Mo4Ag3 (Fmmm)

The starting structure is that of Mo (Im-3m), with 3/7 of the Mo replaced by Ag in one ordered arrangement.

Structure relaxed by r2SCAN in our DFT code. Relaxed separately: the hybrid HSE06 (our DFT code), PBEsol (our DFT code) and the machine-learned potential MACE-MPA-0.

Computing times, on virtual CPUs of a shared AMD EPYC server
Method | k-points | One run
r2SCAN (our DFT code) | 15×15×15 | 3.3 min on 2 CPUs
r2SCAN (VASP) | 15×15×15 | not given
PBEsol (our DFT code) | 15×15×15 | 1.9 min on 2 CPUs
r2SCAN+SOC (our DFT code) | 15×15×15 | 71 s on 12 CPUs
HSE06 (our DFT code) | 12×12×12 | 1.8 min on 16 CPUs
HISS (our DFT code) | 12×12×12 | 59 s on 16 CPUs
MACE-MPA-0 | n/a | under 1 s on 1 CPU
One run is the wall time to compute the 7-atom cell from scratch, at fixed geometry with those k-points, plus any analysis of its bands, orbitals and charges, which differs between methods.

HSE06 tends to make a metal's bands too wide and its moments too large, so a GGA is often nearer to measurement. The density of states is a broadened average over interpolated bands, and can be 20% or more from the value at the Fermi level itself.

Orthorhombic, Fmmm (No. 69), with a = 3.217 Å, b = 4.236 Å, c = 33.204 Å
Mo 8i (0, 0, 0.2834), 8i (0, 0, 0.4280)
Ag 8i (0, 0, 0.1441), 4a (0, 0, 0)

At 0 K, PBEsol finds no imaginary vibration at the zone centre. In r2SCAN it is unstable against its elements.

Formation energy (eV/atom): r2SCAN gives 0.475, HSE06 gives 0.553, PBEsol gives 0.418, MACE-MPA-0 gives 0.431
Volume per atom (Å³): r2SCAN gives 16.16, HSE06 gives 16.08, PBEsol gives 15.76, MACE-MPA-0 gives 16.54
Bulk modulus (GPa): PBEsol gives 201, MACE-MPA-0 gives 174
Density of states at E_F (states/eV per atom): r2SCAN gives 0.73, HSE06 gives 0.62, PBEsol gives 0.74
Shear modulus (GPa): PBEsol gives 51, MACE-MPA-0 gives 47
Debye temperature from elasticity (K): PBEsol gives 293, MACE-MPA-0 gives 283
Highest phonon at Γ (cm⁻¹): PBEsol gives 227, MACE-MPA-0 gives 164

It has no band gap in r2SCAN, and the states at the Fermi level are mainly Mo d. It has none in HSE06 or HISS either.